Relaxed structures: SrFeGa4

In SrFeGa4, one Ga atom in 16 (4-fold site) was replaced by Al, Si or Ge. All runs used one cell of 24 atoms, in which the atoms and the lattice relaxed.

SrFeGa4 (Pmma), spin-polarized, relaxed in r2SCAN:
{"group": "Pmma", "cell": {"a": 7.766, "b": 3.976, "c": 7.404}, "sites": [["Fe", "2e", 0.25, 0, 0.8259], ["Ga", "2a", 0, 0, 0], ["Ga", "2f", 0.25, 0.5, 0.0544], ["Ga", "4j", 0.0716, 0.5, 0.7171], ["Sr", "2e", 0.25, 0, 0.3884]]}

SrFeGa4 (Pmma), spin-polarized, relaxed in PBEsol:
{"group": "Pmma", "cell": {"a": 7.621, "b": 3.971, "c": 7.202}, "sites": [["Fe", "2e", 0.25, 0, 0.8215], ["Ga", "2a", 0, 0, 0], ["Ga", "2f", 0.25, 0.5, 0.0483], ["Ga", "4j", 0.0746, 0.5, 0.7098], ["Sr", "2e", 0.25, 0, 0.3849]]}
